Relaxed structures: AuIn2Sb2

Biaxial strain was applied to AuIn2Sb2 in the (001) plane. Positive strain is tensile. Indices refer to the conventional cell of the ordered crystal (P-1). The atoms and the rest of the lattice relaxed, so that the only stress is the imposed one.

AuIn2Sb2 (P-1), -1.5% biaxial strain in the (001) plane, relaxed in PBEsol (VASP):
{"group": "P-1", "cell": {"a": 6.403, "b": 6.46, "c": 6.62, "alpha": 92.46, "beta": 118.5, "gamma": 90.16}, "sites": [["Au", "2i", 0.2448, 0.2441, 0.9964], ["In", "2i", 0.2156, 0.5947, 0.2601], ["In", "2i", 0.2965, 0.554, 0.7324], ["Sb", "2i", 0.0207, 0.1155, 0.2544], ["Sb", "2i", 0.4476, 0.0692, 0.7146]]}

AuIn2Sb2 (P-1), -0.75% biaxial strain in the (001) plane, relaxed in PBEsol (VASP):
{"group": "P-1", "cell": {"a": 6.452, "b": 6.506, "c": 6.636, "alpha": 90.76, "beta": 119.09, "gamma": 90.17}, "sites": [["Au", "2i", 0.2478, 0.2479, 0.9977], ["In", "2i", 0.217, 0.5841, 0.2625], ["In", "2i", 0.2865, 0.5733, 0.7348], ["Sb", "2i", 0.0397, 0.101, 0.2617], ["Sb", "2i", 0.4523, 0.0875, 0.7313]]}

AuIn2Sb2 (P-1), +0.75% biaxial strain in the (001) plane, relaxed in PBEsol (VASP):
{"group": "P-1", "cell": {"a": 6.55, "b": 6.601, "c": 6.604, "alpha": 89.31, "beta": 89.83, "gamma": 60.32}, "sites": [["Au", "2i", 0.2503, 0.998, 0.7518], ["In", "2i", 0.0421, 0.739, 0.5838], ["In", "2i", 0.4531, 0.2633, 0.5763], ["Sb", "2i", 0.2187, 0.74, 0.1006], ["Sb", "2i", 0.2821, 0.2657, 0.0911]]}

AuIn2Sb2 (P-1), +1.5% biaxial strain in the (001) plane, relaxed in PBEsol (VASP):
{"group": "P-1", "cell": {"a": 6.579, "b": 6.594, "c": 6.654, "alpha": 89.17, "beta": 89.0, "gamma": 60.13}, "sites": [["Au", "2i", 0.2473, 0.2494, 0.7518], ["In", "2i", 0.221, 0.5389, 0.4142], ["In", "2i", 0.2831, 0.9542, 0.4246], ["Sb", "2i", 0.0403, 0.717, 0.8964], ["Sb", "2i", 0.4506, 0.7836, 0.9099]]}

AuIn2Sb2 (P-1), +1.5% biaxial strain in the (001) plane, other dimensions held, relaxed in PBEsol (VASP):
{"group": "P-1", "cell": {"a": 6.599, "b": 6.643, "c": 6.654, "alpha": 89.27, "beta": 89.83, "gamma": 60.23}, "sites": [["Au", "2i", 0.2504, 0.9979, 0.7521], ["In", "2i", 0.0414, 0.7401, 0.5844], ["In", "2i", 0.454, 0.2619, 0.5773], ["Sb", "2i", 0.2161, 0.7407, 0.101], ["Sb", "2i", 0.2846, 0.2649, 0.0919]]}
